Relaxed structures: Ba3SiO5

In Ba3SiO5, one Si atom in 4 was replaced by Be or Mg. All runs used one cell of 36 atoms, in which the atoms and the lattice relaxed.

Be substituting for Si in Ba3SiO5 (I4/mcm), 1 in 4, spin-polarized, relaxed in r2SCAN:
{"group": "P-42m", "cell": {"a": 7.262, "c": 11.36}, "sites": [["Ba", "2e", 0, 0.5, 0], ["Ba", "2f", 0, 0.5, 0.5], ["Ba", "4n", 0.1809, 0.1809, 0.7485], ["Ba", "4n", 0.3172, 0.3172, 0.2484], ["Be", "1c", 0, 0, 0.5], ["O", "4m", 0, 0.5, 0.252], ["O", "4n", 0.1137, 0.1137, 0.4011], ["O", "4n", 0.1281, 0.1281, 0.0864], ["O", "4n", 0.3708, 0.3708, 0.5847], ["O", "4n", 0.3726, 0.3726, 0.913], ["Si", "1a", 0, 0, 0], ["Si", "1b", 0.5, 0.5, 0.5], ["Si", "1d", 0.5, 0.5, 0]]}

Be substituting for Si in Ba3SiO5 (I4/mcm), 1 in 4, spin-polarized, relaxed in PBEsol:
{"group": "P-42m", "cell": {"a": 7.165, "c": 11.261}, "sites": [["Ba", "2e", 0, 0.5, 0], ["Ba", "2f", 0, 0.5, 0.5], ["Ba", "4n", 0.1769, 0.1769, 0.7435], ["Ba", "4n", 0.3181, 0.3181, 0.2498], ["Be", "1c", 0, 0, 0.5], ["O", "4m", 0, 0.5, 0.2506], ["O", "4n", 0.1227, 0.1227, 0.4034], ["O", "4n", 0.1299, 0.1299, 0.0882], ["O", "4n", 0.3697, 0.3697, 0.5869], ["O", "4n", 0.3701, 0.3701, 0.9116], ["Si", "1a", 0, 0, 0], ["Si", "1b", 0.5, 0.5, 0.5], ["Si", "1d", 0.5, 0.5, 0]]}

Be substituting for Si in Ba3SiO5 (I4/mcm), 1 in 4, spin-polarized, relaxed in r2SCAN+rVV10:
{"group": "P-42m", "cell": {"a": 7.215, "c": 11.323}, "sites": [["Ba", "2e", 0, 0.5, 0], ["Ba", "2f", 0, 0.5, 0.5], ["Ba", "4n", 0.18, 0.18, 0.7484], ["Ba", "4n", 0.3183, 0.3183, 0.2487], ["Be", "1c", 0, 0, 0.5], ["O", "4m", 0, 0.5, 0.2518], ["O", "4n", 0.1152, 0.1152, 0.4015], ["O", "4n", 0.1289, 0.1289, 0.0865], ["O", "4n", 0.37, 0.37, 0.5848], ["O", "4n", 0.3717, 0.3717, 0.9129], ["Si", "1a", 0, 0, 0], ["Si", "1b", 0.5, 0.5, 0.5], ["Si", "1d", 0.5, 0.5, 0]]}

Be substituting for Si in Ba3SiO5 (I4/mcm), 1 in 4, spin-polarized, relaxed in HSE06:
{"group": "P-42m", "cell": {"a": 7.267, "c": 11.35}, "sites": [["Ba", "2e", 0, 0.5, 0], ["Ba", "2f", 0, 0.5, 0.5], ["Ba", "4n", 0.1823, 0.1823, 0.7493], ["Ba", "4n", 0.3159, 0.3159, 0.2481], ["Be", "1c", 0, 0, 0.5], ["O", "4m", 0, 0.5, 0.2527], ["O", "4n", 0.1105, 0.1105, 0.3994], ["O", "4n", 0.1279, 0.1279, 0.0863], ["O", "4n", 0.371, 0.371, 0.5846], ["O", "4n", 0.373, 0.373, 0.9129], ["Si", "1a", 0, 0, 0], ["Si", "1b", 0.5, 0.5, 0.5], ["Si", "1d", 0.5, 0.5, 0]]}

Mg substituting for Si in Ba3SiO5 (I4/mcm), 1 in 4, spin-polarized, relaxed in r2SCAN:
{"group": "P-42m", "cell": {"a": 7.242, "c": 11.568}, "sites": [["Ba", "2e", 0, 0.5, 0], ["Ba", "2f", 0, 0.5, 0.5], ["Ba", "4n", 0.1774, 0.1774, 0.7486], ["Ba", "4n", 0.3217, 0.3217, 0.2456], ["Mg", "1c", 0, 0, 0.5], ["O", "4m", 0, 0.5, 0.2451], ["O", "4n", 0.1279, 0.1279, 0.0857], ["O", "4n", 0.138, 0.138, 0.3884], ["O", "4n", 0.3714, 0.3714, 0.915], ["O", "4n", 0.3716, 0.3716, 0.5858], ["Si", "1a", 0, 0, 0], ["Si", "1b", 0.5, 0.5, 0.5], ["Si", "1d", 0.5, 0.5, 0]]}

Mg substituting for Si in Ba3SiO5 (I4/mcm), 1 in 4, spin-polarized, relaxed in PBEsol:
{"group": "P-42m", "cell": {"a": 7.155, "c": 11.512}, "sites": [["Ba", "2e", 0, 0.5, 0], ["Ba", "2f", 0, 0.5, 0.5], ["Ba", "4n", 0.1765, 0.1765, 0.7478], ["Ba", "4n", 0.3228, 0.3228, 0.2458], ["Mg", "1c", 0, 0, 0.5], ["O", "4m", 0, 0.5, 0.2451], ["O", "4n", 0.1298, 0.1298, 0.0868], ["O", "4n", 0.1401, 0.1401, 0.3875], ["O", "4n", 0.3692, 0.3692, 0.9143], ["O", "4n", 0.3697, 0.3697, 0.5868], ["Si", "1a", 0, 0, 0], ["Si", "1b", 0.5, 0.5, 0.5], ["Si", "1d", 0.5, 0.5, 0]]}

Mg substituting for Si in Ba3SiO5 (I4/mcm), 1 in 4, spin-polarized, relaxed in r2SCAN+rVV10:
{"group": "P-42m", "cell": {"a": 7.195, "c": 11.529}, "sites": [["Ba", "2e", 0, 0.5, 0], ["Ba", "2f", 0, 0.5, 0.5], ["Ba", "4n", 0.1767, 0.1767, 0.7482], ["Ba", "4n", 0.3228, 0.3228, 0.2457], ["Mg", "1c", 0, 0, 0.5], ["O", "4m", 0, 0.5, 0.2452], ["O", "4n", 0.1287, 0.1287, 0.086], ["O", "4n", 0.1393, 0.1393, 0.3889], ["O", "4n", 0.3704, 0.3704, 0.915], ["O", "4n", 0.371, 0.371, 0.5861], ["Si", "1a", 0, 0, 0], ["Si", "1b", 0.5, 0.5, 0.5], ["Si", "1d", 0.5, 0.5, 0]]}

Mg substituting for Si in Ba3SiO5 (I4/mcm), 1 in 4, spin-polarized, relaxed in HSE06:
{"group": "P-42m", "cell": {"a": 7.243, "c": 11.564}, "sites": [["Ba", "2e", 0, 0.5, 0], ["Ba", "2f", 0, 0.5, 0.5], ["Ba", "4n", 0.1788, 0.1788, 0.75], ["Ba", "4n", 0.3203, 0.3203, 0.2452], ["Mg", "1c", 0, 0, 0.5], ["O", "4m", 0, 0.5, 0.2446], ["O", "4n", 0.1276, 0.1276, 0.0857], ["O", "4n", 0.1357, 0.1357, 0.387], ["O", "4n", 0.3715, 0.3715, 0.5854], ["O", "4n", 0.3719, 0.3719, 0.9148], ["Si", "1a", 0, 0, 0], ["Si", "1b", 0.5, 0.5, 0.5], ["Si", "1d", 0.5, 0.5, 0]]}
